Crystal record: SnSb7 (R-3)

This crystal was derived from GeSi7 (R3; itself made from Si by substitution) by replacing Ge by Sn, then replacing Si by Sb.

We optimised the atoms and lattice with plane-wave PBE in our DFT code, keeping the symmetry. For comparison we relaxed it with the machine-learned potential PET-MAD-S 1.6 and LDA (VASP).

Computing times, on virtual CPUs of a shared Intel Xeon (Granite Rapids) server
Method | k-points | One run
PBE (our DFT code) | 7×7×7 | 2.8 min on 1 CPU
LDA (VASP) | 7×7×7 | not given
r2SCAN (our DFT code) | 7×7×7 | 2 min on 2 CPUs
PET-MAD-S 1.6 | n/a | under 1 s on 1 CPU
One run is the wall time to compute the 8-atom cell from scratch, at fixed geometry with those k-points, plus any analysis of its bands, orbitals and charges, which differs between methods.

An atom moved by 1.4 Å as the cell relaxed, so its bonds may not be those that it was built with. A machine-learned potential finds that this structure, once disturbed, distorts and gains at least 17 meV per atom. The density of states is a broadened average over interpolated bands, and can be 20% or more from the value at the Fermi level itself. PBE: This metal's phonons change too much with the k-mesh or smearing to give.

Method | Formation energy (eV/atom) | Volume per atom (Å³) | Bulk modulus (GPa) | Density of states at E_F (states/eV per atom)
PBE | 0.108 | 30.55 | n/a | 0.48
PET-MAD-S 1.6 | 0.142 | 30.34 | 37 | n/a
LDA | 0.087 | 27.96 | n/a | 0.43

It has no band gap in PBE, and the states at the Fermi level are mainly Sb p.

At 0 K, PET-MAD-S 1.6 finds a vibration that is very soft or unstable. In PBE it is unstable against its elements.

Trigonal, R-3 (No. 148, hexagonal axes), with a = 10.606 Å, c = 7.527 Å
Sb 18f (0.4436, 0.0909, 0.076), 3b (0, 0, 1/2)
Sn 3a (0, 0, 0)